Relaxed structures: Mn2P

In Mn2P, every P atom was replaced by As or Sb. Each began in the structure of Mn2P, and the atoms and the lattice relaxed within its symmetry.

Mn2As (P-62m), spin-polarized, relaxed in PBE:
{"group": "P-62m", "cell": {"a": 6.375, "c": 3.448}, "sites": [["As", "1b", 0, 0, 0.5], ["As", "2c", "1/3", "2/3", 0], ["Mn", "3f", 0, 0.741, 0], ["Mn", "3g", 0, 0.3992, 0.5]]}

Mn2As (P-62m), held on the lattice of Mn2P, spin-polarized, relaxed in PBE:
{"group": "P-62m", "cell": {"a": 6.073, "c": 3.258}, "sites": [["As", "1b", 0, 0, 0.5], ["As", "2c", "1/3", "2/3", 0], ["Mn", "3f", 0, 0.7421, 0], ["Mn", "3g", 0, 0.4012, 0.5]]}
